Crystal record: TiCu2Al5 (I4/mmm)

TiCu2Al5 was built from TiCo2Al5 (I4/mmm) by replacing Co by Cu.

The DFT code relaxed the cell in r2SCAN, with the DFT code's soft PAW datasets, plane waves to 500 eV, Gaussian smearing of 0.1 eV. A copy was also relaxed with the hybrid HSE06, PBEsol and the machine-learned potential MACE-MPA-0.

Computing times, on virtual CPUs of a shared AMD EPYC server
Method | k-points | One run
r2SCAN | 9×9×9 | 51 s on 1 CPU
PBEsol | 9×9×9 | 39 s on 1 CPU
r2SCAN+rVV10 | 9×9×9 | 1.7 min on 1 CPU
HSE06 | 7×7×7 | 59 s on 4 CPUs
HSE12 | 7×7×7 | 46 s on 4 CPUs
MACE-MPA-0 | n/a | under 1 s on 1 CPU
One run is the wall time to compute the 8-atom cell from scratch, at fixed geometry with those k-points, plus any analysis of its bands, orbitals and charges, which differs between methods.

HSE06 tends to make a metal's bands too wide and its moments too large, so a GGA is often nearer to measurement. The density of states is a broadened average over interpolated bands, and can be 20% or more from the value at the Fermi level itself.

The crystal is tetragonal (I4/mmm). Its primitive cell in extended XYZ format, in Å:
8
Lattice="0 -3.9702 0 -3.9702 0 0 1.9851 -1.9851 -7.23" pbc="T T T"
Al -1.985 -1.985 0
Al -1.985 -3.97 -5.224
Al 0 -1.985 -2.006
Al 0 -1.985 -5.224
Al -1.985 -3.97 -2.006
Ti 0 0 0
Cu -1.985 -1.985 -3.668
Cu 0 -3.97 -3.562

At 0 K, PBEsol finds no imaginary vibration at the zone centre.

Property | r2SCAN | HSE06 | PBEsol | MACE-MPA-0
Formation energy (eV/atom) | −0.321 | −0.312 | −0.300 | −0.306
Volume per atom (Å³) | 14.25 | 14.40 | 14.19 | 14.35
Bulk modulus (GPa) | 125 | 118 | 121 | 120
Density of states at E_F (states/eV per atom) | 0.33 | 0.26 | 0.37 | n/a
Shear modulus (GPa) | 74 | n/a | 69 | 62
Debye temperature from elasticity (K) | 551 | n/a | 533 | 509
Highest phonon at Γ (cm⁻¹) | n/a | 332 | 337 | 316

It has no band gap in r2SCAN, and the states at the Fermi level are mainly Ti d and Al p. It has none in HSE06 or HSE12 either.